Tetragonal PdAgSn from first principles

PdAgSn was modelled from PdAgIn (I4mm; itself made from Ag by substitution) by replacing In by Sn.

r2SCAN: meta-GGA DFT (our DFT code), gave the structure
PBEsol: plane-wave DFT (our DFT code), relaxed for itself

Computing times, on virtual CPUs of a shared Intel Xeon (Granite Rapids) server
Method | k-points | One run
r2SCAN (our DFT code) | 12×12×12 | 2.1 min on 1 CPU
r2SCAN (VASP) | 12×12×12 | not given
PBEsol (our DFT code) | 12×12×12 | 1.9 min on 1 CPU
r2SCAN (our DFT code, second run) | 12×12×12 | 63 s on 1 CPU
One run is the wall time to compute the 3-atom cell from scratch, at fixed geometry with those k-points, plus any analysis of its bands, orbitals and charges, which differs between methods.

The plasma energy is the unscreened one, from the bands' slopes on the Fermi surface, which was sampled on a fine grid of its own, and not on the k-mesh. It is not the plasmon's energy, which is shifted by transitions between bands. Among metals that have been measured, Drude fits to optical data mostly come within 10% of such values for simple and noble metals. They are up to about 40% lower for transition metals and their compounds, and lower still for strongly correlated ones. The mean over directions is a root mean square. The product ρλ of resistivity and mean free path follows from the Fermi surface alone, which was sampled on a fine grid of its own, and not on the k-mesh. It assumes one mean free path λ for all electrons, and gives neither ρ nor λ by itself. The smaller it is, the less resistivity a thin film's or wire's surfaces add. As a guide to real films it is rough: among metals that have been measured, fits to resistivity against thickness match it for some, and are larger for most, at times tenfold. The mean over directions is a harmonic one.

data_PdAgSn
_symmetry_space_group_name_H-M 'I4mm'
_symmetry_Int_Tables_number 107
_cell_length_a 3.519
_cell_length_b 3.519
_cell_length_c 8.775
_cell_angle_alpha 90
_cell_angle_beta 90
_cell_angle_gamma 90
loop_
_atom_site_label
_atom_site_fract_x
_atom_site_fract_y
_atom_site_fract_z
Pd1 0 0 0.0029
Ag1 0 0 0.3377
Sn1 0 0 0.6593

At 0 K, PBEsol finds no imaginary vibration at the zone centre, though the machine-learned potential PET-MAD-S 1.6 finds it unstable, with imaginary vibration in a supercell of 24 atoms (down to 39i cm⁻¹).

Property | Method and value
Formation energy (eV/atom) | r2SCAN gives −0.210, PBEsol gives −0.279
Volume per atom (Å³) | r2SCAN gives 18.12, PBEsol gives 17.62
Drude plasma energy (mean over directions), in eV | r2SCAN gives 6.98, PBEsol gives 6.88
Resistivity times mean free path, ρλ (mean over directions), in 10⁻¹⁶ Ω m² | r2SCAN gives 11.19, PBEsol gives 11.00

It has no band gap in r2SCAN.